Relaxed structures: CoPt5

One point defect at a time was put into CoPt5: Pt vacancy (site 1 of 5); O interstitial. The perfect cell has 36 atoms. Its lattice was held, and the atoms relaxed.

CoPt5 (Amm2), spin-polarized, relaxed in r2SCAN:
{"group": "Amm2", "cell": {"a": 4.61, "b": 2.736, "c": 14.2}, "sites": [["Co", "2a", 0, 0, 0.9932], ["Pt", "2a", 0, 0, 0.3329], ["Pt", "2a", 0, 0, 0.651], ["Pt", "2b", 0.5, 0, 0.1171], ["Pt", "2b", 0.5, 0, 0.4508], ["Pt", "2b", 0.5, 0, 0.7847]]}

A neutral Pt vacancy (site 1 of 5) in CoPt5 (Amm2), 36-atom cell, spin-polarized, relaxed in r2SCAN:
{"group": "Imm2", "cell": {"a": 8.208, "b": 9.219, "c": 14.2}, "sites": [["Co", "2a", 0, 0, 0.3301], ["Co", "2b", 0, 0.5, 0.3279], ["Co", "4c", 0.1631, 0, 0.8258], ["Co", "4c", 0.1694, 0.5, 0.83], ["Pt", "2a", 0, 0, 0.9859], ["Pt", "2b", 0, 0.5, 0.6697], ["Pt", "2b", 0, 0.5, 0.9879], ["Pt", "4c", 0.1649, 0, 0.4924], ["Pt", "4c", 0.1666, 0.5, 0.4869], ["Pt", "4c", 0.1673, 0, 0.169], ["Pt", "4c", 0.1747, 0.5, 0.1694], ["Pt", "4d", 0, 0.2425, 0.7793], ["Pt", "4d", 0, 0.2484, 0.4473], ["Pt", "4d", 0, 0.2515, 0.1154], ["Pt", "8e", 0.1644, 0.2441, 0.6146], ["Pt", "8e", 0.1664, 0.2498, 0.9475], ["Pt", "8e", 0.1677, 0.2518, 0.2812]]}

A neutral Pt vacancy (site 1 of 5) in CoPt5 (Amm2), 36-atom cell, spin-polarized, relaxed in PBEsol:
{"group": "Imm2", "cell": {"a": 8.165, "b": 9.083, "c": 14.104}, "sites": [["Co", "2a", 0, 0, 0.6661], ["Co", "2b", 0, 0.5, 0.665], ["Co", "4c", 0.1667, 0, 0.1657], ["Co", "4c", 0.1685, 0.5, 0.1663], ["Pt", "2a", 0, 0, 0.3274], ["Pt", "2b", 0, 0.5, 0.0083], ["Pt", "2b", 0, 0.5, 0.3258], ["Pt", "4c", 0.1654, 0, 0.8281], ["Pt", "4c", 0.1663, 0.5, 0.8263], ["Pt", "4c", 0.1676, 0, 0.5062], ["Pt", "4c", 0.1768, 0.5, 0.5055], ["Pt", "4d", 0, 0.2367, 0.1094], ["Pt", "4d", 0, 0.2484, 0.7759], ["Pt", "4d", 0, 0.2522, 0.4441], ["Pt", "8e", 0.1648, 0.2449, 0.9438], ["Pt", "8e", 0.166, 0.25, 0.2754], ["Pt", "8e", 0.1677, 0.2526, 0.612]]}

A neutral O interstitial in CoPt5 (Amm2), 36-atom cell, spin-polarized, relaxed in r2SCAN:
37
Lattice="0 8.2081 0 9.2193 0 0 4.6096 4.104 -7.1001" pbc="T T T"
Co 9.175 9.576 -7.096
Co 4.566 9.576 -6.995
Co 4.614 7.023 -6.879
Co 4.614 12.129 -6.879
Pt 6.87 5.472 -6.411
Pt 11.583 5.472 -6.416
Pt 6.904 8.224 -6.385
Pt 11.521 8.216 -6.417
Pt 6.904 10.928 -6.385
Pt 11.521 10.936 -6.417
Pt 9.237 5.472 -4.972
Pt 9.232 2.912 -4.905
Pt 9.232 8.032 -4.905
Pt 4.594 5.472 -4.758
Pt 4.546 2.741 -4.68
Pt 4.546 8.203 -4.68
Pt 11.492 9.576 -4.068
Pt 6.906 4.112 -4.032
Pt 11.486 4.119 -4.008
Pt 6.906 6.833 -4.032
Pt 11.486 6.825 -4.008
Pt 6.702 9.576 -4.004
O 8.698 9.576 -3.715
Pt 4.49 1.368 -2.186
Pt 4.521 4.115 -2.22
Pt 4.521 6.829 -2.22
Pt 9.132 4.109 -2.125
Pt 9.132 6.835 -2.125
Pt 9.11 1.368 -1.653
Pt 2.214 2.737 -1.675
Pt 6.796 2.751 -1.658
Pt 6.831 5.472 -1.682
Pt 2.214 8.207 -1.675
Pt 6.796 8.193 -1.658
Pt 2.207 5.472 -1.645
Co 4.573 2.74 -0.027
Co 4.573 8.204 -0.027

A neutral O interstitial in CoPt5 (Amm2), 36-atom cell, spin-polarized, relaxed in PBEsol:
37
Lattice="0 8.1655 0 9.0826 0 0 4.5413 4.0827 -7.0518" pbc="T T T"
Co 13.584 9.526 -7.044
Co 4.525 6.995 -6.914
Co 4.525 12.058 -6.914
Pt 6.742 5.444 -6.32
Pt 11.368 5.444 -6.322
Pt 6.762 8.179 -6.294
Pt 11.341 8.176 -6.327
Pt 6.762 10.873 -6.294
Pt 11.341 10.877 -6.327
Pt 9.076 2.886 -4.935
Pt 9.062 5.444 -4.918
Pt 9.076 8.001 -4.935
Pt 4.5 5.444 -4.787
Pt 4.471 8.159 -4.727
Pt 4.471 10.894 -4.727
Pt 11.318 9.526 -3.95
Pt 6.791 4.086 -3.933
Pt 11.297 4.09 -3.915
Pt 6.791 6.801 -3.933
Pt 11.297 6.797 -3.915
Pt 6.594 9.526 -3.916
O 8.587 9.526 -3.701
Pt 4.489 4.089 -2.262
Pt 4.489 6.798 -2.262
Pt 4.441 1.361 -2.239
Pt 9.026 4.082 -2.234
Pt 9.026 6.805 -2.234
Pt 9.021 1.361 -1.701
Pt 2.221 2.737 -1.58
Pt 6.722 2.733 -1.577
Pt 2.213 5.444 -1.555
Pt 6.762 5.444 -1.583
Pt 2.221 8.15 -1.58
Pt 6.722 8.155 -1.577
Co 4.501 2.701 -0.055
Co 4.501 8.186 -0.055
Co 4.49 5.444 -0.036
